NbTi3Si2Ge2 (Pmmm)

The starting structure is that of TiSi (Pmm2), with 1/4 of the Ti replaced by Nb and 1/2 of the Si replaced by Ge in one ordered arrangement.

We optimised the atoms and lattice with plane-wave PBEsol in GPAW, keeping the symmetry. For comparison we relaxed it with the machine-learned potential PET-OMat-S.

Computing times, on virtual CPUs of a shared server
Method | k-points | One run
PBEsol (GPAW) | 10×5×8 | 2.1 min on 6 CPUs
PET-OMat-S | n/a | under 1 s on 1 CPU
One run is the wall time to compute the 8-atom cell from scratch, at fixed geometry with those k-points, plus any analysis of its bands, orbitals and charges, which differs between methods.

The density of states is a broadened average over interpolated bands, and can be 20% or more from the value at the Fermi level itself. The k-mesh alone can make changes of about 3% in the density of states, so its trend here is hardly resolved. A review of the runs doubts the density of states from PBEsol (GPAW), as the k-mesh, or the interpolation on it, may be too coarse.

The crystal is orthorhombic (Pmmm). Its primitive cell in JSON:
{"lattice_angstrom": [[0.0, -3.6067, 0.0], [0.0, 0.0, 7.5199], [-4.4843, 0.0, 0.0]], "species": ["Si", "Si", "Ti", "Ti", "Ti", "Ge", "Ge", "Nb"], "fractional": [[0.0, 0.7497, 0.5508], [0.0, 0.2503, 0.5508], [0.0, 0.5, 0.0508], [0.5, 0.5, 0.5508], [0.5, 0.0, 0.5508], [0.5, 0.2557, 0.0508], [0.5, 0.7443, 0.0508], [0.0, 0.0, 0.0508]]}

At 0 K, PET-OMat-S finds it unstable, with imaginary vibration at the zone centre (down to 44i cm⁻¹).

Property | PBEsol | PET-OMat-S
Formation energy (eV/atom) | −0.507 | −0.433
Volume per atom (Å³) | 15.20 | 15.80
Bulk modulus (GPa) | n/a | 127
Density of states at E_F (states/eV per atom) | 0.61 | n/a

It has no band gap in PBEsol.